Computed properties of Ag2Na2OTe (Cmm2)

This crystal was modelled from Ag2Cu2OS (Cmm2; itself made from Cu2O by substitution) by replacing Cu by Na, then replacing S by Te.

How was it computed?
Structure relaxed by PBE in the program VASP. Also run on that structure: the hybrid HSE06@PBE (GPAW) and r2SCAN (VASP). Relaxed separately: the machine-learned potential MACE-MPA-0.

Computing times, on virtual CPUs of a shared server
Method | k-points | One run
PBE (VASP) | 5×5×6 | not given
r2SCAN (VASP) | 5×5×6 | not given
HSE06@PBE (GPAW) | 3×3×4 | 2.6 min on 4 CPUs
MACE-MPA-0 | n/a | under 1 s on 1 CPU
One run is the wall time to compute the 6-atom cell from scratch, at fixed geometry with those k-points, plus any analysis of its bands, orbitals and charges, which differs between methods.

Spin-orbit coupling is left out of the properties listed below, though the crystal holds Te.

Where are the atoms?
Orthorhombic, Cmm2 (No. 35), with a = 8.159 Å, b = 8.354 Å, c = 5.093 Å
O 2a (0, 0, 0.027)
Te 2b (0, 1/2, 0.580)
Na 4e (0, 0.259, 0.124)
Ag 4d (0.219, 0, 0.822)

What is known of its stability?
At 0 K, PBE finds almost no stiffness against one strain.

What does the calculation predict?
Band gap (eV): PBE gives 1.47, HSE06@PBE gives 2.35, r2SCAN gives 1.78
Formation energy (eV/atom): PBE gives −0.555, MACE-MPA-0 gives −0.603
Volume per atom (Å³): PBE gives 28.93, MACE-MPA-0 gives 29.20
Mean static permittivity: PBE gives 8.4
Harmonic-mean electron mass (m_e): PBE gives 0.470
Long-wavelength refractive index: PBE gives 2.12
Highest TO phonon at Γ (cm⁻¹): PBE gives 509, MACE-MPA-0 gives 510

In PBE the gap is indirect; the valence edge is mainly Te p and O p. Local-orbital PBE+D3(BJ) in the program CP2K has no result, as it failed a test of convergence.